Relaxed structures: WMoTe4

Sheets with different numbers of (100) layers were taken from layered WMoTe4, stacked as in the bulk. Indices refer to the conventional cell of the ordered crystal (C2/m). On the hexagonal axes of the simpler crystal in which Mo and W aren't told apart, (100) is of the type {0001}. Each sheet stands free in vacuum, and its atoms and in-plane lattice relaxed.

WMoTe4 (C2/m), relaxed in rev-vdW-DF2 (Quantum ESPRESSO):
{"group": "C2/m", "cell": {"a": 28.929, "b": 3.54, "c": 6.132, "beta": 102.23}, "sites": [["Mo", "4i", 0.125, 0, 0.7926], ["Te", "4i", 0.0608, 0.5, 0.8939], ["Te", "4i", 0.061, 0, 0.3949], ["Te", "4i", 0.1891, 0, 0.523], ["Te", "4i", 0.1892, 0.5, 0.0221], ["W", "4i", 0.125, 0.5, 0.2909]]}

A sheet of WMoTe4 (C2/m), 2 layers, relaxed in rev-vdW-DF2 (Quantum ESPRESSO):
12
Lattice="6.1277 0 0 0 3.537 0 0 0 23.6925" pbc="T T F"
Te 4.074 0 6.488
Te 1.016 1.769 6.486
Mo 2.03 0 8.298
W 5.104 1.769 8.299
Te 4.074 0 10.112
Te 1.016 1.769 10.114
Te 2.032 0 13.579
Te 5.102 1.769 13.581
W 4.072 0 15.394
Mo 1.018 1.769 15.395
Te 2.032 0 17.207
Te 5.102 1.769 17.204
